Relaxed structures: CuZn2AlTe4

In CuZn2AlTe4, one Al atom in 5 was replaced by In, Sn or Pb. All runs used one cell of 40 atoms, in which the atoms and the lattice relaxed.

CuZn2AlTe4 (I-42m), relaxed in HSE06:
{"group": "I-42m", "cell": {"a": 6.108, "c": 12.149}, "sites": [["Al", "2b", 0, 0, 0.5], ["Cu", "2a", 0, 0, 0], ["Te", "8i", 0.2485, 0.2485, 0.8777], ["Zn", "4d", 0, 0.5, 0.25]]}

CuZn2AlTe4 (I-42m), relaxed in r2SCAN+rVV10:
{"group": "I-42m", "cell": {"a": 6.047, "c": 12.061}, "sites": [["Al", "2b", 0, 0, 0.5], ["Cu", "2a", 0, 0, 0], ["Te", "8i", 0.2458, 0.2458, 0.8774], ["Zn", "4d", 0, 0.5, 0.25]]}

CuZn2AlTe4 (I-42m), relaxed in B3LYP:
{"group": "I-42m", "cell": {"a": 6.209, "c": 12.328}, "sites": [["Al", "2b", 0, 0, 0.5], ["Cu", "2a", 0, 0, 0], ["Te", "8i", 0.2498, 0.2498, 0.3778], ["Zn", "4d", 0, 0.5, 0.25]]}

In substituting for Al in CuZn2AlTe4 (I-42m), 1 in 5, relaxed in HSE06:
{"group": "I-4", "cell": {"a": 13.696, "c": 12.206}, "sites": [["Al", "8g", 0.1014, 0.6998, 0.9995], ["Cu", "2a", 0, 0, 0], ["Cu", "8g", 0.0988, 0.698, 0.5002], ["In", "2b", 0, 0, 0.5], ["Te", "8g", 0.0492, 0.3513, 0.1206], ["Te", "8g", 0.0496, 0.3492, 0.6236], ["Te", "8g", 0.0499, 0.8506, 0.8784], ["Te", "8g", 0.0531, 0.8412, 0.37], ["Te", "8g", 0.2471, 0.7512, 0.6208], ["Zn", "2c", 0, 0.5, 0.25], ["Zn", "2d", 0, 0.5, 0.75], ["Zn", "8g", 0.1004, 0.2014, 0.247], ["Zn", "8g", 0.1011, 0.2016, 0.7535]]}

In substituting for Al in CuZn2AlTe4 (I-42m), 1 in 5, relaxed in PBEsol:
{"group": "I-4", "cell": {"a": 13.522, "c": 12.087}, "sites": [["Al", "8g", 0.1016, 0.7001, 0.9995], ["Cu", "2a", 0, 0, 0], ["Cu", "8g", 0.0986, 0.6978, 0.5001], ["In", "2b", 0, 0, 0.5], ["Te", "8g", 0.0472, 0.3485, 0.6238], ["Te", "8g", 0.0489, 0.8534, 0.878], ["Te", "8g", 0.0516, 0.3519, 0.121], ["Te", "8g", 0.0538, 0.8386, 0.3699], ["Te", "8g", 0.2443, 0.7502, 0.6211], ["Zn", "2c", 0, 0.5, 0.25], ["Zn", "2d", 0, 0.5, 0.75], ["Zn", "8g", 0.1006, 0.2012, 0.2472], ["Zn", "8g", 0.1011, 0.2015, 0.7533]]}

In substituting for Al in CuZn2AlTe4 (I-42m), 1 in 5, relaxed in r2SCAN:
{"group": "I-4", "cell": {"a": 13.63, "c": 12.17}, "sites": [["Al", "8g", 0.1015, 0.7, 0.9994], ["Cu", "2a", 0, 0, 0], ["Cu", "8g", 0.0987, 0.6979, 0.5], ["In", "2b", 0, 0, 0.5], ["Te", "8g", 0.0483, 0.3488, 0.6237], ["Te", "8g", 0.0494, 0.8521, 0.8782], ["Te", "8g", 0.0504, 0.3516, 0.1208], ["Te", "8g", 0.0535, 0.8397, 0.3698], ["Te", "8g", 0.2456, 0.7507, 0.6209], ["Zn", "2c", 0, 0.5, 0.25], ["Zn", "2d", 0, 0.5, 0.75], ["Zn", "8g", 0.1005, 0.2014, 0.2471], ["Zn", "8g", 0.1012, 0.2016, 0.7535]]}

In substituting for Al in CuZn2AlTe4 (I-42m), 1 in 5, relaxed in r2SCAN+rVV10:
{"group": "I-4", "cell": {"a": 13.56, "c": 12.111}, "sites": [["Al", "8g", 0.1016, 0.7, 0.9994], ["Cu", "2a", 0, 0, 0], ["Cu", "8g", 0.0986, 0.6979, 0.5001], ["In", "2b", 0, 0, 0.5], ["Te", "8g", 0.0481, 0.3487, 0.6239], ["Te", "8g", 0.0493, 0.8524, 0.878], ["Te", "8g", 0.0507, 0.3517, 0.1209], ["Te", "8g", 0.0536, 0.8395, 0.3697], ["Te", "8g", 0.2452, 0.7506, 0.621], ["Zn", "2c", 0, 0.5, 0.25], ["Zn", "2d", 0, 0.5, 0.75], ["Zn", "8g", 0.1006, 0.2014, 0.2471], ["Zn", "8g", 0.1011, 0.2016, 0.7535]]}

In substituting for Al in CuZn2AlTe4 (I-42m), 1 in 5, relaxed in B3LYP:
{"group": "I-4", "cell": {"a": 13.925, "c": 12.391}, "sites": [["Al", "8g", 0.1014, 0.6997, 0.9994], ["Cu", "2a", 0, 0, 0], ["Cu", "8g", 0.0989, 0.698, 0.4999], ["In", "2b", 0, 0, 0.5], ["Te", "8g", 0.0483, 0.3509, 0.1205], ["Te", "8g", 0.0503, 0.8496, 0.8785], ["Te", "8g", 0.0504, 0.3496, 0.6234], ["Te", "8g", 0.0528, 0.8418, 0.3698], ["Te", "8g", 0.2481, 0.7516, 0.6206], ["Zn", "2c", 0, 0.5, 0.25], ["Zn", "2d", 0, 0.5, 0.75], ["Zn", "8g", 0.1002, 0.2014, 0.247], ["Zn", "8g", 0.1013, 0.2016, 0.7536]]}

Sn substituting for Al in CuZn2AlTe4 (I-42m), 1 in 5, spin-polarized, relaxed in HSE06:
{"group": "I-4", "cell": {"a": 13.718, "c": 12.251}, "sites": [["Al", "8g", 0.1022, 0.6997, 0.9993], ["Cu", "2a", 0, 0, 0], ["Cu", "8g", 0.0976, 0.6974, 0.5007], ["Sn", "2b", 0, 0, 0.5], ["Te", "8g", 0.0486, 0.3522, 0.1191], ["Te", "8g", 0.05, 0.8505, 0.879], ["Te", "8g", 0.0501, 0.3489, 0.6246], ["Te", "8g", 0.0549, 0.8356, 0.3643], ["Te", "8g", 0.2457, 0.7524, 0.6197], ["Zn", "2c", 0, 0.5, 0.25], ["Zn", "2d", 0, 0.5, 0.75], ["Zn", "8g", 0.1009, 0.2026, 0.2447], ["Zn", "8g", 0.102, 0.2028, 0.7561]]}

Sn substituting for Al in CuZn2AlTe4 (I-42m), 1 in 5, spin-polarized, relaxed in PBEsol (doubtful):
{"group": "I-4", "cell": {"a": 13.552, "c": 12.123}, "sites": [["Al", "8g", 0.102, 0.7004, 0.9993], ["Cu", "2a", 0, 0, 0], ["Cu", "8g", 0.0974, 0.6971, 0.5007], ["Sn", "2b", 0, 0, 0.5], ["Te", "8g", 0.048, 0.3484, 0.6246], ["Te", "8g", 0.0489, 0.8535, 0.8781], ["Te", "8g", 0.0512, 0.3526, 0.12], ["Te", "8g", 0.0555, 0.833, 0.3651], ["Te", "8g", 0.2431, 0.7508, 0.6199], ["Zn", "2c", 0, 0.5, 0.25], ["Zn", "2d", 0, 0.5, 0.75], ["Zn", "8g", 0.1013, 0.2022, 0.2456], ["Zn", "8g", 0.1019, 0.2025, 0.7553]]}

Sn substituting for Al in CuZn2AlTe4 (I-42m), 1 in 5, spin-polarized, relaxed in r2SCAN:
{"group": "I-4", "cell": {"a": 13.654, "c": 12.213}, "sites": [["Al", "8g", 0.1024, 0.6999, 0.9992], ["Cu", "2a", 0, 0, 0], ["Cu", "8g", 0.0974, 0.6973, 0.5003], ["Sn", "2b", 0, 0, 0.5], ["Te", "8g", 0.0489, 0.3485, 0.6247], ["Te", "8g", 0.0495, 0.852, 0.8786], ["Te", "8g", 0.0497, 0.3525, 0.1193], ["Te", "8g", 0.0555, 0.8339, 0.364], ["Te", "8g", 0.2441, 0.7519, 0.6198], ["Zn", "2c", 0, 0.5, 0.25], ["Zn", "2d", 0, 0.5, 0.75], ["Zn", "8g", 0.1009, 0.2025, 0.2449], ["Zn", "8g", 0.1021, 0.2027, 0.756]]}

Sn substituting for Al in CuZn2AlTe4 (I-42m), 1 in 5, spin-polarized, relaxed in r2SCAN+rVV10:
{"group": "I-4", "cell": {"a": 13.584, "c": 12.151}, "sites": [["Al", "8g", 0.1024, 0.7, 0.9992], ["Cu", "2a", 0, 0, 0], ["Cu", "8g", 0.0972, 0.6974, 0.5005], ["Sn", "2b", 0, 0, 0.5], ["Te", "8g", 0.0487, 0.3484, 0.6249], ["Te", "8g", 0.0494, 0.8523, 0.8785], ["Te", "8g", 0.05, 0.3527, 0.1194], ["Te", "8g", 0.0555, 0.8337, 0.3639], ["Te", "8g", 0.2437, 0.7517, 0.6199], ["Zn", "2c", 0, 0.5, 0.25], ["Zn", "2d", 0, 0.5, 0.75], ["Zn", "8g", 0.1011, 0.2025, 0.2448], ["Zn", "8g", 0.102, 0.2028, 0.7561]]}

Sn substituting for Al in CuZn2AlTe4 (I-42m), 1 in 5, spin-polarized, relaxed in B3LYP:
{"group": "I-4", "cell": {"a": 13.95, "c": 12.442}, "sites": [["Al", "8g", 0.1021, 0.6995, 0.999], ["Cu", "2a", 0, 0, 0], ["Cu", "8g", 0.098, 0.6975, 0.5002], ["Sn", "2b", 0, 0, 0.5], ["Te", "8g", 0.0477, 0.3519, 0.119], ["Te", "8g", 0.0504, 0.8494, 0.879], ["Te", "8g", 0.0507, 0.3492, 0.6244], ["Te", "8g", 0.0548, 0.8363, 0.3642], ["Te", "8g", 0.2468, 0.7529, 0.6195], ["Zn", "2c", 0, 0.5, 0.25], ["Zn", "2d", 0, 0.5, 0.75], ["Zn", "8g", 0.1004, 0.2025, 0.2448], ["Zn", "8g", 0.1023, 0.2029, 0.7562]]}

Pb substituting for Al in CuZn2AlTe4 (I-42m), 1 in 5, spin-polarized, relaxed in HSE06:
{"group": "I-4", "cell": {"a": 13.731, "c": 12.272}, "sites": [["Al", "8g", 0.1028, 0.6996, 0.999], ["Cu", "2a", 0, 0, 0], ["Cu", "8g", 0.097, 0.6969, 0.5005], ["Pb", "2b", 0, 0, 0.5], ["Te", "8g", 0.048, 0.3526, 0.1184], ["Te", "8g", 0.0501, 0.8504, 0.8792], ["Te", "8g", 0.0502, 0.3487, 0.6251], ["Te", "8g", 0.0561, 0.8324, 0.3611], ["Te", "8g", 0.2449, 0.753, 0.6191], ["Zn", "2c", 0, 0.5, 0.25], ["Zn", "2d", 0, 0.5, 0.75], ["Zn", "8g", 0.101, 0.203, 0.2438], ["Zn", "8g", 0.1025, 0.2033, 0.7574]]}

Pb substituting for Al in CuZn2AlTe4 (I-42m), 1 in 5, spin-polarized, relaxed in PBEsol (doubtful):
{"group": "I-4", "cell": {"a": 13.562, "c": 12.143}, "sites": [["Al", "8g", 0.1027, 0.7005, 0.9991], ["Cu", "2a", 0, 0, 0], ["Cu", "8g", 0.0963, 0.6967, 0.5004], ["Pb", "2b", 0, 0, 0.5], ["Te", "8g", 0.0483, 0.3482, 0.6252], ["Te", "8g", 0.0488, 0.8534, 0.8784], ["Te", "8g", 0.0505, 0.3529, 0.1192], ["Te", "8g", 0.0566, 0.8295, 0.3613], ["Te", "8g", 0.242, 0.7515, 0.619], ["Zn", "2c", 0, 0.5, 0.25], ["Zn", "2d", 0, 0.5, 0.75], ["Zn", "8g", 0.1015, 0.2026, 0.2446], ["Zn", "8g", 0.1027, 0.203, 0.7567]]}

Pb substituting for Al in CuZn2AlTe4 (I-42m), 1 in 5, spin-polarized, relaxed in r2SCAN:
{"group": "I-4", "cell": {"a": 13.667, "c": 12.236}, "sites": [["Al", "8g", 0.103, 0.6999, 0.9989], ["Cu", "2a", 0, 0, 0], ["Cu", "8g", 0.0966, 0.6971, 0.5], ["Pb", "2b", 0, 0, 0.5], ["Te", "8g", 0.0491, 0.353, 0.1184], ["Te", "8g", 0.0491, 0.3482, 0.6253], ["Te", "8g", 0.0495, 0.8518, 0.8789], ["Te", "8g", 0.0567, 0.8306, 0.3605], ["Te", "8g", 0.2431, 0.7526, 0.6191], ["Zn", "2c", 0, 0.5, 0.25], ["Zn", "2d", 0, 0.5, 0.75], ["Zn", "8g", 0.1009, 0.2029, 0.2438], ["Zn", "8g", 0.1027, 0.2033, 0.7574]]}

Pb substituting for Al in CuZn2AlTe4 (I-42m), 1 in 5, spin-polarized, relaxed in r2SCAN+rVV10:
{"group": "I-4", "cell": {"a": 13.597, "c": 12.172}, "sites": [["Al", "8g", 0.1031, 0.7, 0.999], ["Cu", "2a", 0, 0, 0], ["Cu", "8g", 0.0964, 0.697, 0.5002], ["Pb", "2b", 0, 0, 0.5], ["Te", "8g", 0.0489, 0.3482, 0.6254], ["Te", "8g", 0.0493, 0.353, 0.1185], ["Te", "8g", 0.0494, 0.8522, 0.8788], ["Te", "8g", 0.0566, 0.8304, 0.3604], ["Te", "8g", 0.2427, 0.7524, 0.6192], ["Zn", "2c", 0, 0.5, 0.25], ["Zn", "2d", 0, 0.5, 0.75], ["Zn", "8g", 0.1012, 0.203, 0.2438], ["Zn", "8g", 0.1025, 0.2033, 0.7574]]}

Pb substituting for Al in CuZn2AlTe4 (I-42m), 1 in 5, spin-polarized, relaxed in B3LYP:
{"group": "I-4", "cell": {"a": 13.961, "c": 12.468}, "sites": [["Al", "8g", 0.1027, 0.6993, 0.9989], ["Cu", "2a", 0, 0, 0], ["Cu", "8g", 0.0972, 0.6972, 0.4999], ["Pb", "2b", 0, 0, 0.5], ["Te", "8g", 0.0473, 0.3523, 0.1183], ["Te", "8g", 0.0504, 0.8491, 0.8794], ["Te", "8g", 0.0509, 0.349, 0.6249], ["Te", "8g", 0.0561, 0.8332, 0.3607], ["Te", "8g", 0.2458, 0.7538, 0.6188], ["Zn", "2c", 0, 0.5, 0.25], ["Zn", "2d", 0, 0.5, 0.75], ["Zn", "8g", 0.1003, 0.2027, 0.2437], ["Zn", "8g", 0.103, 0.2035, 0.7576]]}
